Computed properties of RuCoCu4Al6 (P2/m)

The starting structure is that of Al2Cu (I4/mcm), with 1/8 of the Al replaced by Ru and 1/8 of the Al replaced by Co in one ordered arrangement.

How was it computed?
PBEsol: plane-wave DFT (VASP), gave the structure
SevenNet-0: machine-learned potential, relaxed for itself

Computing times, on virtual CPUs of a shared server
Method | k-points | One run
PBEsol (VASP) | 5×7×7 | 3.5 min on 4 CPUs
SevenNet-0 | n/a | under 1 s on 1 CPU
One run is the wall time to compute the 12-atom cell from scratch, at fixed geometry with those k-points, plus any analysis of its bands, orbitals and charges, which differs between methods.

A machine-learned potential finds that this structure, once disturbed, distorts and gains at least 64 meV per atom. The density of states is a broadened average over interpolated bands, and can be 20% or more from the value at the Fermi level itself. The properties listed below are for a state with no moment on Co.

What does the calculation predict?
Property | PBEsol | SevenNet-0
Formation energy (eV/atom) | −0.216 | −0.289
Volume per atom (Å³) | 13.53 | 13.79
Density of states within 0.4 eV of E_F (states/eV per atom) | 0.43 | n/a

It has no band gap in PBEsol.

What is known of its stability?
At 0 K, SevenNet-0 finds it unstable, with imaginary vibration at the zone centre (down to 60i cm⁻¹).

Where are the atoms?
The crystal is monoclinic (P2/m). Its primitive cell in POSCAR format:
RuCoCu4Al6
1.0
7.0558 0 0.0976
0 4.7021 0
0.0946 0 4.8959
Al Co Cu Ru
6 1 4 1
Direct
0.3825 0 0.8641
0.1175 0 0.4692
0.25 0.5 0.1667
0.8989 0.5 0.4862
0.6011 0.5 0.8472
0.75 0 0.1667
0.25 0.5 0.6667
0.0102 0.2483 0.9403
0.0102 0.7517 0.9403
0.4898 0.7517 0.393
0.4898 0.2483 0.393
0.75 0 0.6667